Relaxed structures: NbB2

The amount of Ru in NbB2 was varied, by putting it in place of one Nb atom in cells of 24 and 12 atoms. In each cell the atoms and the lattice relaxed.

NbB2 (P6/mmm), relaxed in GAM (VASP):
{"group": "P6/mmm", "cell": {"a": 3.098, "c": 3.173}, "sites": [["B", "2d", "1/3", "2/3", 0.5], ["Nb", "1a", 0, 0, 0]]}

NbB2 (P6/mmm), relaxed in LAK (VASP):
{"group": "P6/mmm", "cell": {"a": 3.114, "c": 3.361}, "sites": [["B", "2d", "1/3", "2/3", 0.5], ["Nb", "1a", 0, 0, 0]]}

Ru substituting for Nb in NbB2 (P6/mmm), 12.5% Ru, relaxed in r2SCAN (VASP):
24
Lattice="6.1594 0.0235 0.0002 -3.0594 5.3299 0.0002 0.0003 0.0004 6.7265" pbc="T T T"
B 1.535 0.884 1.699
B 4.616 0.884 1.678
B -0.01 1.767 1.693
B 3.073 1.773 1.69
B -0.008 3.543 1.687
B 3.076 3.567 1.674
B -1.547 4.432 1.682
B 1.548 4.445 1.672
Nb 1.516 2.627 3.36
Nb 4.628 2.675 3.361
Nb -0.012 5.333 3.36
Nb 3.045 5.29 3.36
B 1.535 0.884 5.022
B 4.617 0.884 5.042
B -0.01 1.767 5.028
B 3.073 1.773 5.03
B -0.008 3.543 5.034
B 3.076 3.567 5.047
B -1.547 4.432 5.039
B 1.548 4.445 5.048
Ru 0.252 0.292 6.725
Nb 1.579 2.735 6.724
Nb 4.605 2.694 6.724
Nb 0.056 5.33 6.724

Ru substituting for Nb in NbB2 (P6/mmm), 12.5% Ru, relaxed in PBEsol (VASP):
24
Lattice="6.1477 0.0186 -0.0002 -3.0577 5.3176 0.0001 -0.0002 0 6.6456" pbc="T T T"
B 1.531 0.883 1.678
B 4.608 0.882 1.658
B -0.009 1.763 1.672
B 3.067 1.769 1.665
B -0.008 3.537 1.662
B 3.069 3.556 1.654
B -1.545 4.424 1.662
B 1.542 4.434 1.652
Nb 1.517 2.627 3.32
Nb 4.62 2.668 3.32
Nb -0.014 5.321 3.32
Nb 3.038 5.282 3.32
B 1.532 0.883 4.961
B 4.608 0.882 4.982
B -0.009 1.764 4.968
B 3.067 1.769 4.975
B -0.008 3.537 4.977
B 3.069 3.556 4.985
B -1.545 4.424 4.977
B 1.542 4.434 4.987
Ru 0.227 0.24 6.641
Nb 1.563 2.711 6.643
Nb 4.596 2.676 6.643
Nb 0.042 5.314 6.643

Ru substituting for Nb in NbB2 (P6/mmm), 25% Ru, relaxed in r2SCAN (VASP):
12
Lattice="-3.0549 0 -3.3864 3.0549 0 -3.3864 3.0549 -5.337 0" pbc="T T T"
B 1.513 -4.493 -5.067
B -0.014 -1.806 -5.097
B 1.513 -0.914 -5.067
B 3.04 -3.587 -5.045
Ru -0.014 -4.974 -3.374
Nb 1.538 -2.661 -3.374
Nb 4.543 -2.661 -3.374
Nb -0.014 -0.061 -3.374
B 1.513 -4.493 -1.681
B 3.04 -3.587 -1.704
B -0.014 -1.806 -1.652
B 1.513 -0.914 -1.681

Ru substituting for Nb in NbB2 (P6/mmm), 25% Ru, relaxed in PBEsol (VASP):
12
Lattice="-3.049 0 -3.345 3.049 0 -3.345 3.049 -5.3208 0" pbc="T T T"
B 1.51 -4.473 -5.005
B 3.035 -3.571 -4.98
B -0.014 -1.796 -5.026
B 1.51 -0.906 -5.005
Ru -0.014 -4.992 -3.333
Nb 1.535 -2.658 -3.333
Nb 4.534 -2.658 -3.333
Nb -0.014 -0.058 -3.333
B 1.51 -4.473 -1.66
B 3.035 -3.571 -1.686
B 1.51 -0.906 -1.66
B -0.014 -1.796 -1.64

Ru substituting for Nb in NbB2 (P6/mmm), 25% Ru, relaxed in LDA (GPAW):
12
Lattice="-3.0237 0 -3.3249 3.0237 0 -3.3249 3.0237 -5.2758 0" pbc="T T T"
B 1.498 -4.435 -4.975
B -0.014 -1.782 -4.997
B 1.498 -0.899 -4.975
B 3.009 -3.541 -4.948
Ru -0.014 -4.951 -3.313
Nb 1.519 -2.633 -3.313
Nb 4.5 -2.633 -3.313
Nb -0.014 -0.058 -3.313
B 1.498 -4.435 -1.65
B 3.009 -3.541 -1.678
B 1.498 -0.899 -1.65
B -0.014 -1.782 -1.629

Ru substituting for Nb in NbB2 (P6/mmm), 25% Ru, relaxed in LAK (VASP):
12
Lattice="-3.0687 0 -3.4239 3.0687 0 -3.4239 3.0687 -5.3502 0" pbc="T T T"
B -0.014 -1.81 -5.153
B 1.52 -4.503 -5.123
B 3.054 -3.598 -5.105
B 1.52 -0.915 -5.123
Ru -0.014 -4.997 -3.412
Nb 1.547 -2.663 -3.412
Nb 4.561 -2.663 -3.412
Nb -0.014 -0.06 -3.412
B 1.52 -4.503 -1.7
B 3.054 -3.598 -1.718
B -0.014 -1.81 -1.67
B 1.52 -0.915 -1.7
